Relaxed structures: TaFe4Zn

In TaFe4Zn, every Zn atom was replaced by Cd or Hg. Each began in the structure of TaFe4Zn, and the atoms and the lattice relaxed within its symmetry.

TaFe4Zn (F-43m), spin-polarized, relaxed in r2SCAN (our DFT code):
{"group": "F-43m", "cell": {"a": 6.734}, "sites": [["Fe", "16e", 0.1244, 0.1244, 0.6244], ["Ta", "4a", 0, 0, 0], ["Zn", "4c", 0.25, 0.25, 0.25]]}

TaFe4Zn (F-43m), spin-polarized, relaxed in SOGGA11 (VASP):
{"group": "F-43m", "cell": {"a": 6.801}, "sites": [["Fe", "16e", 0.1244, 0.1244, 0.6244], ["Ta", "4a", 0, 0, 0], ["Zn", "4c", 0.25, 0.25, 0.25]]}

TaFe4Zn (F-43m), spin-polarized, relaxed in HSE06 (our DFT code) (doubtful):
{"group": "F-43m", "cell": {"a": 6.944}, "sites": [["Fe", "16e", 0.1265, 0.1265, 0.6265], ["Ta", "4a", 0, 0, 0], ["Zn", "4c", 0.25, 0.25, 0.25]]}

TaFe4Zn (F-43m), spin-polarized, relaxed in HISS (our DFT code) (doubtful):
{"group": "F-43m", "cell": {"a": 6.949}, "sites": [["Fe", "16e", 0.1266, 0.1266, 0.6266], ["Ta", "4a", 0, 0, 0], ["Zn", "4c", 0.25, 0.25, 0.25]]}

TaFe4Cd (F-43m), spin-polarized, relaxed in LDA (VASP):
{"group": "F-43m", "cell": {"a": 6.67}, "sites": [["Cd", "4c", 0.25, 0.25, 0.25], ["Fe", "16e", 0.1248, 0.1248, 0.6248], ["Ta", "4a", 0, 0, 0]]}

TaFe4Cd (F-43m), spin-polarized, relaxed in SOGGA11 (VASP):
{"group": "F-43m", "cell": {"a": 6.934}, "sites": [["Cd", "4c", 0.25, 0.25, 0.25], ["Fe", "16e", 0.125, 0.125, 0.625], ["Ta", "4a", 0, 0, 0]]}

TaFe4Cd (F-43m), spin-polarized, relaxed in HISS (our DFT code):
{"group": "F-43m", "cell": {"a": 7.066}, "sites": [["Cd", "4c", 0.25, 0.25, 0.25], ["Fe", "16e", 0.1271, 0.1271, 0.6271], ["Ta", "4a", 0, 0, 0]]}

TaFe4Hg (F-43m), spin-polarized, relaxed in PBEsol (our DFT code):
{"group": "F-43m", "cell": {"a": 6.759}, "sites": [["Fe", "16e", 0.125, 0.125, 0.625], ["Hg", "4c", 0.25, 0.25, 0.25], ["Ta", "4a", 0, 0, 0]]}

TaFe4Hg (F-43m), spin-polarized, relaxed in LDA (VASP):
{"group": "F-43m", "cell": {"a": 6.69}, "sites": [["Fe", "16e", 0.1249, 0.1249, 0.6249], ["Hg", "4c", 0.25, 0.25, 0.25], ["Ta", "4a", 0, 0, 0]]}

TaFe4Hg (F-43m), spin-polarized, relaxed in SOGGA11 (VASP):
{"group": "F-43m", "cell": {"a": 6.929}, "sites": [["Fe", "16e", 0.125, 0.125, 0.625], ["Hg", "4c", 0.25, 0.25, 0.25], ["Ta", "4a", 0, 0, 0]]}

TaFe4Hg (F-43m), spin-polarized, relaxed in HSE06 (our DFT code):
{"group": "F-43m", "cell": {"a": 7.051}, "sites": [["Fe", "16e", 0.1271, 0.1271, 0.6271], ["Hg", "4c", 0.25, 0.25, 0.25], ["Ta", "4a", 0, 0, 0]]}

TaFe4Hg (F-43m), spin-polarized, relaxed in HISS (our DFT code):
{"group": "F-43m", "cell": {"a": 7.049}, "sites": [["Fe", "16e", 0.1271, 0.1271, 0.6271], ["Hg", "4c", 0.25, 0.25, 0.25], ["Ta", "4a", 0, 0, 0]]}

TaFe4Hg (F-43m), held on the lattice of TaFe4Zn, spin-polarized, relaxed in r2SCAN (our DFT code):
{"group": "F-43m", "cell": {"a": 6.734}, "sites": [["Fe", "16e", 0.1254, 0.1254, 0.6254], ["Hg", "4c", 0.25, 0.25, 0.25], ["Ta", "4a", 0, 0, 0]]}

TaFe4Hg (F-43m), held on the lattice of TaFe4Zn, spin-polarized, relaxed in PBEsol (our DFT code):
{"group": "F-43m", "cell": {"a": 6.619}, "sites": [["Fe", "16e", 0.125, 0.125, 0.625], ["Hg", "4c", 0.25, 0.25, 0.25], ["Ta", "4a", 0, 0, 0]]}

TaFe4Hg (F-43m), held on the lattice of TaFe4Zn, spin-polarized, relaxed in LDA (VASP):
{"group": "F-43m", "cell": {"a": 6.541}, "sites": [["Fe", "16e", 0.1246, 0.1246, 0.6246], ["Hg", "4c", 0.25, 0.25, 0.25], ["Ta", "4a", 0, 0, 0]]}

TaFe4Hg (F-43m), held on the lattice of TaFe4Zn, spin-polarized, relaxed in SOGGA11 (VASP):
{"group": "F-43m", "cell": {"a": 6.801}, "sites": [["Fe", "16e", 0.125, 0.125, 0.625], ["Hg", "4c", 0.25, 0.25, 0.25], ["Ta", "4a", 0, 0, 0]]}

TaFe4Hg (F-43m), held on the lattice of TaFe4Zn, spin-polarized, relaxed in HISS (our DFT code) (doubtful):
{"group": "F-43m", "cell": {"a": 6.949}, "sites": [["Fe", "16e", 0.1268, 0.1268, 0.6268], ["Hg", "4c", 0.25, 0.25, 0.25], ["Ta", "4a", 0, 0, 0]]}
